Relaxed structures: Sr2InSbO6

The amount of Y in Sr2InSbO6 was varied, by putting it in place of one Sr atom in cells of 40 and 20 atoms. In each cell the atoms and the lattice relaxed.

Sr2InSbO6 (P21/c), relaxed in r2SCAN+SOC:
{"group": "P2_1/c", "cell": {"a": 5.736, "b": 5.754, "c": 9.925, "beta": 125.2}, "sites": [["In", "2a", 0, 0, 0], ["O", "4e", 0.1901, 0.516, 0.7605], ["O", "4e", 0.2626, 0.2062, 0.5362], ["O", "4e", 0.334, 0.7255, 0.538], ["Sb", "2d", 0.5, 0, 0.5], ["Sr", "4e", 0.2563, 0.5299, 0.25]]}

Sr2InSbO6 (P21/c), relaxed in HSE06:
{"group": "P2_1/c", "cell": {"a": 5.721, "b": 5.75, "c": 9.906, "beta": 125.17}, "sites": [["In", "2a", 0, 0, 0], ["O", "4e", 0.1899, 0.5173, 0.7609], ["O", "4e", 0.2625, 0.2052, 0.5363], ["O", "4e", 0.3355, 0.7256, 0.5385], ["Sb", "2d", 0.5, 0, 0.5], ["Sr", "4e", 0.2566, 0.531, 0.25]]}

Y substituting for Sr in Sr2InSbO6 (P21/c), 12.5% Y, relaxed in r2SCAN:
40
Lattice="5.7254 5.8102 -0.0065 -5.7163 5.8012 -0.0044 -5.707 -0.0121 8.1191" pbc="T T T"
Sb -2.814 2.891 0.007
Sb 2.844 2.906 0.018
In -5.714 5.808 0.007
O -3.982 4.494 0.343
O 1.178 1.803 0.435
O 1.332 7.526 0.385
O 1.615 4.446 0.458
O -2.188 2.791 1.948
O -2.411 8.582 1.949
Y 0.109 3.245 2.002
Sr -2.904 6.017 2.027
Sr 2.847 6.011 2.025
Sr 0.04 8.944 2.029
O -6.147 5.642 2.104
O -0.431 5.551 2.085
O 1.514 4.528 3.614
O -4.679 7.52 3.593
O 1.174 7.385 3.675
O -4.112 4.651 3.765
Sb -5.728 5.826 4.042
Sb 0.008 5.794 4.042
In -2.848 2.889 4.051
In -2.849 8.698 4.05
O -1.122 4.159 4.342
O -1.589 6.96 4.324
O -6.868 4.205 4.403
O -7.34 6.952 4.379
O 0.462 5.881 5.989
O -5.249 5.997 5.986
Sr -5.772 2.671 6.072
Sr -8.497 5.568 6.099
Sr -2.787 5.573 6.061
Sr -5.744 8.539 6.081
O -3.309 3.006 6.195
O -3.251 8.815 6.165
O -1.692 7.069 7.742
O -6.905 4.039 7.848
O -7.455 7.07 7.814
O -7.018 9.897 7.806
In -5.694 5.839 8.092

Y substituting for Sr in Sr2InSbO6 (P21/c), 12.5% Y, relaxed in PBEsol:
40
Lattice="5.7063 5.8149 -0.0081 -5.6975 5.8062 -0.0028 -5.6904 -0.012 8.1034" pbc="T T T"
In 0.001 0.009 0.012
Sb -2.805 2.894 0.009
Sb 2.836 2.908 0.015
O -3.957 4.514 0.369
O 1.31 7.543 0.405
O 1.159 1.813 0.45
O 1.616 4.458 0.491
O -2.366 8.563 1.947
O -2.156 2.771 1.95
Y 0.112 3.262 1.992
Sr -2.901 6.047 2.024
Sr 2.825 6.041 2.022
Sr 0.052 8.976 2.024
O -0.462 5.539 2.075
O -6.16 5.629 2.098
O 1.517 4.536 3.575
O 1.158 7.407 3.641
O -4.676 7.542 3.567
O -4.081 4.667 3.737
In -2.841 2.892 4.043
Sb -5.71 5.833 4.035
Sb 0.006 5.8 4.032
In -2.841 8.708 4.04
O -1.604 6.957 4.337
O -6.835 4.196 4.426
O -1.11 4.15 4.358
O -7.337 6.946 4.394
Sr -2.771 5.552 6.039
O 0.49 5.908 5.98
O -5.2 6.025 5.979
Sr -5.765 2.648 6.064
Sr -8.464 5.551 6.093
Sr -5.732 8.524 6.068
O -3.269 8.85 6.15
O -3.332 3.032 6.177
O -1.704 7.058 7.699
O -6.857 4.025 7.829
O -7.443 7.061 7.77
O -6.978 9.896 7.766
In -5.675 5.844 8.076

Y substituting for Sr in Sr2InSbO6 (P21/c), 12.5% Y, relaxed in r2SCAN+SOC:
40
Lattice="5.7251 5.8097 -0.0066 -5.7159 5.8005 -0.0041 -5.7069 -0.012 8.1193" pbc="T T T"
Sb -2.814 2.891 0.007
Sb 2.844 2.905 0.018
In -5.714 5.808 0.007
O -3.981 4.495 0.343
O 1.177 1.803 0.436
O 1.331 7.526 0.384
O 1.615 4.446 0.456
O -2.188 2.79 1.948
O -2.412 8.583 1.949
Y 0.108 3.245 2.001
Sr -2.904 6.016 2.028
Sr 2.848 6.009 2.025
Sr 0.04 8.943 2.029
O -6.145 5.642 2.104
O -0.432 5.551 2.085
O 1.513 4.528 3.614
O -4.678 7.519 3.594
O 1.173 7.384 3.675
O -4.111 4.651 3.767
Sb -5.727 5.826 4.042
Sb 0.007 5.794 4.042
In -2.848 2.888 4.051
In -2.85 8.697 4.05
O -1.122 4.159 4.342
O -1.59 6.959 4.325
O -6.868 4.204 4.403
O -7.339 6.951 4.378
O 0.46 5.879 5.99
O -5.249 5.997 5.987
Sr -5.772 2.671 6.072
Sr -8.498 5.571 6.099
Sr -2.786 5.57 6.061
Sr -5.742 8.539 6.081
O -3.308 3 6.195
O -3.25 8.817 6.165
O -1.693 7.068 7.742
O -7.455 7.069 7.816
O -7.017 9.896 7.806
O -6.902 4.037 7.851
In -5.693 5.838 8.092

Y substituting for Sr in Sr2InSbO6 (P21/c), 25% Y, relaxed in r2SCAN:
20
Lattice="5.6833 0.0103 -0.0051 0.0105 5.8619 -0.0073 0.008 -0.0103 8.135" pbc="T T T"
Sb 2.877 2.927 0.027
O 1.202 1.845 0.52
O 1.666 4.492 0.49
O 3.56 2.787 1.944
Sr 2.801 0.255 2.041
Y 0.105 3.319 2.017
O 5.236 5.578 2.063
O 1.019 1.76 3.553
O 1.556 4.613 3.63
Sb 5.663 0.03 4.039
In 2.853 2.918 4.046
O 4 1.124 4.355
O 4.581 4.197 4.356
O 0.479 0.177 6.023
Sr 5.635 2.726 6.069
Sr 2.938 5.58 6.082
O 2.41 3.064 6.214
O 3.916 1.242 7.785
O 4.496 4.079 7.848
In 0.016 0.042 8.132

Y substituting for Sr in Sr2InSbO6 (P21/c), 25% Y, relaxed in PBEsol:
20
Lattice="5.6645 0.0088 -0.0066 0.009 5.8612 -0.0075 0.0058 -0.0105 8.1156" pbc="T T T"
Sb 2.868 2.926 0.025
O 1.186 1.85 0.533
O 1.661 4.498 0.516
O 3.573 2.767 1.943
Sr 2.784 0.272 2.036
Y 0.114 3.329 2.011
O 5.189 5.563 2.053
O 1.009 1.772 3.533
O 1.555 4.613 3.594
Sb 5.643 0.031 4.028
In 2.843 2.92 4.033
O 3.967 1.116 4.359
O 4.571 4.187 4.368
O 0.503 0.196 6.011
Sr 5.61 2.707 6.053
Sr 2.931 5.562 6.064
O 2.375 3.085 6.192
O 3.889 1.226 7.743
O 4.498 4.069 7.815
In 0.015 0.044 8.113

Y substituting for Sr in Sr2InSbO6 (P21/c), 25% Y, relaxed in r2SCAN+SOC:
20
Lattice="5.6828 0.0094 -0.0048 0.0096 5.8618 -0.0075 0.0085 -0.0105 8.134" pbc="T T T"
Sb 2.876 2.926 0.027
O 1.202 1.845 0.52
O 1.666 4.491 0.492
O 3.56 2.786 1.943
Sr 2.802 0.254 2.041
Y 0.106 3.32 2.018
O 5.235 5.578 2.063
O 1.02 1.76 3.554
O 1.556 4.612 3.628
Sb 5.663 0.029 4.039
In 2.853 2.918 4.045
O 3.999 1.124 4.355
O 4.58 4.195 4.354
O 0.479 0.176 6.023
Sr 5.634 2.725 6.069
Sr 2.937 5.579 6.081
O 2.408 3.064 6.213
O 3.915 1.241 7.784
O 4.493 4.079 7.846
In 0.016 0.042 8.131

Y substituting for Sr in Sr2InSbO6 (P21/c), 25% Y, relaxed in HSE06:
20
Lattice="5.673 0.0078 -0.0044 0.008 5.8544 -0.0067 0.009 -0.0094 8.1263" pbc="T T T"
Sb 2.873 2.922 0.029
O 1.208 1.843 0.522
O 1.665 4.479 0.501
O 3.563 2.778 1.935
Sr 2.796 0.254 2.04
Y 0.113 3.317 2.014
O 5.218 5.561 2.065
O 1.017 1.749 3.55
O 1.541 4.604 3.621
Sb 5.651 0.027 4.034
In 2.849 2.914 4.041
O 3.997 1.121 4.351
O 4.566 4.198 4.363
O 0.481 0.183 6.01
Sr 5.625 2.721 6.062
Sr 2.931 5.574 6.076
O 2.398 3.068 6.217
O 3.906 1.244 7.773
O 4.482 4.071 7.832
In 0.015 0.043 8.123
